Relaxed structures: IrRhAl2

Films of IrRhAl2 with (110) faces were cut to different thicknesses. Each has the bulk's composition, and bare surfaces. The in-plane lattice was held at the bulk's, and all atoms relaxed.

The (110) surface of IrRhAl2 (P4/mmm), 4.2 Å film, relaxed in r2SCAN (VASP):
8
Lattice="4.2204 0 0 0 5.9772 0 0 0 15.1075" pbc="T T F"
Ir 0 0 6.532
Al 2.11 1.477 6.499
Rh 0 2.989 6.541
Al 2.11 4.5 6.499
Ir 2.11 0 8.576
Al 0 1.477 8.608
Rh 2.11 2.989 8.567
Al 0 4.5 8.608

The (110) surface of IrRhAl2 (P4/mmm), 4.2 Å film, relaxed in PBEsol (VASP):
8
Lattice="4.2149 0 0 0 5.9657 0 0 0 15.1075" pbc="T T F"
Al 2.107 1.48 6.468
Al 2.107 4.486 6.468
Ir 0 0 6.552
Rh 0 2.983 6.558
Rh 2.107 2.983 8.55
Ir 2.107 0 8.556
Al 0 1.48 8.639
Al 0 4.486 8.639

The (110) surface of IrRhAl2 (P4/mmm), 6.3 Å film, relaxed in r2SCAN (VASP):
12
Lattice="4.2204 0 0 0 5.9772 0 0 0 17.2149" pbc="T T F"
Al 2.11 1.472 6.442
Al 2.11 4.505 6.442
Ir 0 0 6.588
Rh 0 2.989 6.572
Ir 2.11 0 8.607
Al 0 1.509 8.607
Rh 2.11 2.989 8.607
Al 0 4.468 8.607
Ir 0 0 10.627
Rh 0 2.989 10.643
Al 2.11 1.472 10.773
Al 2.11 4.505 10.773

The (110) surface of IrRhAl2 (P4/mmm), 6.3 Å film, relaxed in PBEsol (VASP):
12
Lattice="4.2149 0 0 0 5.9657 0 0 0 17.2149" pbc="T T F"
Al 2.107 1.473 6.433
Al 2.107 4.492 6.433
Ir 0 0 6.595
Rh 0 2.983 6.578
Ir 2.107 0 8.607
Al 0 1.51 8.607
Rh 2.107 2.983 8.607
Al 0 4.456 8.607
Ir 0 0 10.62
Rh 0 2.983 10.637
Al 2.107 1.473 10.782
Al 2.107 4.492 10.782

The (110) surface of IrRhAl2 (P4/mmm), 8.4 Å film, relaxed in r2SCAN (VASP):
16
Lattice="4.2204 0 0 0 5.9772 0 0 0 19.3224" pbc="T T F"
Al 2.11 1.468 6.422
Al 2.11 4.509 6.422
Ir 0 0 6.588
Rh 0 2.989 6.571
Al 0 1.511 8.585
Rh 2.11 2.989 8.63
Al 0 4.466 8.585
Ir 2.11 0 8.654
Ir 0 0 10.668
Al 2.11 1.511 10.738
Rh 0 2.989 10.693
Al 2.11 4.466 10.738
Ir 2.11 0 12.734
Rh 2.11 2.989 12.751
Al 0 1.468 12.9
Al 0 4.509 12.9

The (110) surface of IrRhAl2 (P4/mmm), 8.4 Å film, relaxed in PBEsol (VASP):
16
Lattice="4.2149 0 0 0 5.9657 0 0 0 19.3224" pbc="T T F"
Al 2.107 1.47 6.41
Al 2.107 4.496 6.41
Ir 0 0 6.599
Rh 0 2.983 6.583
Al 0 1.51 8.594
Rh 2.107 2.983 8.627
Al 0 4.456 8.594
Ir 2.107 0 8.652
Ir 0 0 10.671
Al 2.107 1.51 10.728
Rh 0 2.983 10.696
Al 2.107 4.456 10.728
Ir 2.107 0 12.724
Rh 2.107 2.983 12.74
Al 0 1.47 12.913
Al 0 4.496 12.913

The (110) surface of IrRhAl2 (P4/mmm), 10.5 Å film, relaxed in r2SCAN (VASP):
20
Lattice="4.2204 0 0 0 5.9772 0 0 0 21.4299" pbc="T T F"
Al 2.11 1.47 6.4
Al 2.11 4.507 6.4
Ir 0 0 6.591
Rh 0 2.989 6.576
Al 0 1.506 8.579
Rh 2.11 2.989 8.63
Al 0 4.471 8.579
Ir 2.11 0 8.657
Ir 0 0 10.715
Al 2.11 1.512 10.715
Rh 0 2.989 10.715
Al 2.11 4.465 10.715
Ir 2.11 0 12.772
Rh 2.11 2.989 12.8
Al 0 1.506 12.851
Al 0 4.471 12.851
Ir 0 0 14.839
Rh 0 2.989 14.853
Al 2.11 1.47 15.03
Al 2.11 4.507 15.03

The (110) surface of IrRhAl2 (P4/mmm), 10.5 Å film, relaxed in PBEsol (VASP):
20
Lattice="4.2149 0 0 0 5.9657 0 0 0 21.4299" pbc="T T F"
Al 2.107 1.472 6.393
Al 2.107 4.494 6.393
Ir 0 0 6.601
Rh 0 2.983 6.588
Al 0 1.506 8.587
Rh 2.107 2.983 8.632
Al 0 4.46 8.587
Ir 2.107 0 8.659
Ir 0 0 10.715
Al 2.107 1.511 10.715
Rh 0 2.983 10.715
Al 2.107 4.455 10.715
Ir 2.107 0 12.771
Al 0 1.506 12.843
Rh 2.107 2.983 12.798
Al 0 4.46 12.843
Ir 0 0 14.829
Rh 0 2.983 14.842
Al 2.107 1.472 15.037
Al 2.107 4.494 15.037
